Relaxed structures: TiNi2AuZn2

One point defect at a time was put into TiNi2AuZn2: Ni vacancy (8-fold site); B interstitial. The perfect cell has 24 atoms. Its lattice was held, and the atoms relaxed.

TiNi2AuZn2 (P4mm), spin-polarized, relaxed in PBE:
{"group": "P4mm", "cell": {"a": 2.956, "c": 9.53}, "sites": [["Au", "1a", 0, 0, 0.9903], ["Ni", "1a", 0, 0, 0.3558], ["Ni", "1a", 0, 0, 0.6517], ["Ti", "1b", 0.5, 0.5, 0.1981], ["Zn", "1b", 0.5, 0.5, 0.5059], ["Zn", "1b", 0.5, 0.5, 0.7981]]}

A neutral B interstitial in TiNi2AuZn2 (P4mm), 24-atom cell, relaxed in PBE:
{"group": "I4mm", "cell": {"a": 5.913, "c": 19.06}, "sites": [["Au", "2a", 0, 0, 0.034], ["Au", "2a", 0, 0, 0.5129], ["Au", "4b", 0, 0.5, 0.015], ["B", "2a", 0, 0, 0.9226], ["Ni", "2a", 0, 0, 0.1781], ["Ni", "2a", 0, 0, 0.3281], ["Ni", "2a", 0, 0, 0.6876], ["Ni", "2a", 0, 0, 0.8201], ["Ni", "4b", 0, 0.5, 0.1838], ["Ni", "4b", 0, 0.5, 0.3289], ["Ti", "8c", 0.246, 0.246, 0.4109], ["Zn", "8c", 0.2398, 0.2398, 0.6119], ["Zn", "8c", 0.2442, 0.2442, 0.2553]]}
